Relaxed structures: RhPt

Biaxial strain was applied to RhPt in the (10-10) plane. Positive strain is tensile. Indices refer to the conventional cell of the ordered crystal (R-3m). On the cubic axes of the simpler crystal in which Rh and Pt aren't told apart, (10-10) is of the type {211}. The atoms and the rest of the lattice relaxed, so that the only stress is the imposed one.

RhPt (R-3m), -1.5% biaxial strain in the (10-10) plane, relaxed in PBEsol (VASP):
{"group": "C2/m", "cell": {"a": 4.793, "b": 2.684, "c": 4.665, "beta": 110.48}, "sites": [["Pt", "2a", 0, 0, 0], ["Rh", "2d", 0, 0.5, 0.5]]}

RhPt (R-3m), -3% biaxial strain in the (10-10) plane, relaxed in PBEsol (VASP):
{"group": "C2/m", "cell": {"a": 4.877, "b": 2.643, "c": 4.626, "beta": 111.56}, "sites": [["Pt", "2a", 0, 0, 0], ["Rh", "2d", 0, 0.5, 0.5]]}

RhPt (R-3m), -4.5% biaxial strain in the (10-10) plane, relaxed in PBEsol (VASP):
{"group": "C2/m", "cell": {"a": 4.98, "b": 2.602, "c": 4.595, "beta": 112.83}, "sites": [["Pt", "2a", 0, 0, 0], ["Rh", "2d", 0, 0.5, 0.5]]}

RhPt (R-3m), -4.5% biaxial strain in the (10-10) plane, other dimensions held, relaxed in PBEsol (VASP):
{"group": "C2/m", "cell": {"a": 4.72, "b": 2.602, "c": 4.52, "beta": 110.37}, "sites": [["Pt", "2a", 0, 0, 0], ["Rh", "2d", 0, 0.5, 0.5]]}
